Relaxed structures: Gd3RbNa2S6

In Gd3RbNa2S6, every Rb atom was replaced by K, In or Cs. Each began in the structure of Gd3RbNa2S6, and the atoms and the lattice relaxed within its symmetry.

Gd3KNa2S6 (C2/m), spin-polarized, relaxed in r2SCAN:
{"group": "C2/m", "cell": {"a": 7.019, "b": 12.156, "c": 7.274, "beta": 108.75}, "sites": [["Gd", "2d", 0, 0.5, 0.5], ["Gd", "4h", 0, 0.1664, 0.5], ["K", "2a", 0, 0, 0], ["Na", "4g", 0, 0.3329, 0], ["S", "4i", 0.2457, 0, 0.7192], ["S", "8j", 0.2368, 0.3303, 0.7197]]}

Gd3KNa2S6 (C2/m), spin-polarized, relaxed in HSE06:
{"group": "C2/m", "cell": {"a": 7.023, "b": 12.163, "c": 7.303, "beta": 108.68}, "sites": [["Gd", "2d", 0, 0.5, 0.5], ["Gd", "4h", 0, 0.1664, 0.5], ["K", "2a", 0, 0, 0], ["Na", "4g", 0, 0.3329, 0], ["S", "4i", 0.245, 0, 0.718], ["S", "8j", 0.2365, 0.3304, 0.7185]]}

Gd3Na2InS6 (C2/m), spin-polarized, relaxed in r2SCAN:
{"group": "C2/m", "cell": {"a": 6.996, "b": 12.117, "c": 7.335, "beta": 108.54}, "sites": [["Gd", "2d", 0, 0.5, 0.5], ["Gd", "4h", 0, 0.1659, 0.5], ["In", "2a", 0, 0, 0], ["Na", "4g", 0, 0.3325, 0], ["S", "4i", 0.2442, 0, 0.7182], ["S", "8j", 0.2371, 0.3309, 0.7186]]}

Gd3Na2InS6 (C2/m), spin-polarized, relaxed in HSE06:
{"group": "C2/m", "cell": {"a": 7.005, "b": 12.132, "c": 7.369, "beta": 108.47}, "sites": [["Gd", "2d", 0, 0.5, 0.5], ["Gd", "4h", 0, 0.1659, 0.5], ["In", "2a", 0, 0, 0], ["Na", "4g", 0, 0.3323, 0], ["S", "4i", 0.2435, 0, 0.7166], ["S", "8j", 0.2367, 0.3309, 0.7172]]}

Gd3CsNa2S6 (C2/m), spin-polarized, relaxed in r2SCAN:
{"group": "C2/m", "cell": {"a": 7.092, "b": 12.276, "c": 7.651, "beta": 107.88}, "sites": [["Cs", "2a", 0, 0, 0], ["Gd", "2d", 0, 0.5, 0.5], ["Gd", "4h", 0, 0.1661, 0.5], ["Na", "4g", 0, 0.3317, 0], ["S", "4i", 0.2462, 0, 0.7043], ["S", "8j", 0.2286, 0.3271, 0.7062]]}

Gd3CsNa2S6 (C2/m), spin-polarized, relaxed in HSE06:
{"group": "C2/m", "cell": {"a": 7.093, "b": 12.28, "c": 7.658, "beta": 107.86}, "sites": [["Cs", "2a", 0, 0, 0], ["Gd", "2d", 0, 0.5, 0.5], ["Gd", "4h", 0, 0.1662, 0.5], ["Na", "4g", 0, 0.3316, 0], ["S", "4i", 0.2453, 0, 0.704], ["S", "8j", 0.2289, 0.3275, 0.706]]}
